Computed properties of GaBi2 (I4/mmm)

The starting structure is a calculated one from the Alexandria database (agm001850594).

Structure relaxed by r2SCAN in a DFT program. Also run on that structure: the hybrid HSE06 and r2SCAN+SOC. Relaxed separately: PBEsol.

Computing times, on virtual CPUs of a shared AMD EPYC server
Method | k-points | One run
r2SCAN | 10×10×10 | 70 s on 1 CPU
PBEsol | 10×10×10 | 51 s on 1 CPU
r2SCAN+SOC | 10×10×10 | 84 s on 1 CPU
HSE06 | 10×10×10 | 81 s on 8 CPUs
HSE12s | 10×10×10 | 94 s on 8 CPUs
One run is the wall time to compute the 3-atom cell from scratch, at fixed geometry with those k-points, plus any analysis of its bands, orbitals and charges, which differs between methods.

The Fermi velocity is from interpolated bands, which at times puts it 10 to 20% too low. HSE06 tends to make a metal's bands too wide and its moments too large, so a GGA is often nearer to measurement. The density of states is a broadened average over interpolated bands, and can be 20% or more from the value at the Fermi level itself.

{"space_group": "I4/mmm (No. 139)", "abc_angstrom": [3.815, 3.815, 11.746], "angles": [90, 90, 90], "sites": [["Ga", "2a", 0, 0, 0], ["Bi", "4e", 0, 0, 0.3704]]}

At 0 K, the machine-learned potential MACE-MPA-0 finds a vibration that is very soft or unstable. In r2SCAN it is unstable against its elements.

Formation energy (eV/atom): r2SCAN gives 0.194, PBEsol gives 0.082
Volume per atom (Å³): r2SCAN gives 28.49, PBEsol gives 26.47
Bulk modulus (GPa): PBEsol gives 47
Density of states at E_F (states/eV per atom): r2SCAN gives 0.41, HSE06 gives 0.38, PBEsol gives 0.52, r2SCAN+SOC gives 0.46
Highest phonon at Γ (cm⁻¹): PBEsol gives 102
Mean Fermi velocity (10⁵ m/s): r2SCAN gives 11.2, HSE06 gives 12.2, PBEsol gives 10.7, r2SCAN+SOC gives 8.3

It has no band gap in r2SCAN, and the states at the Fermi level are mainly Bi p. It has none in HSE06 or HSE12s either.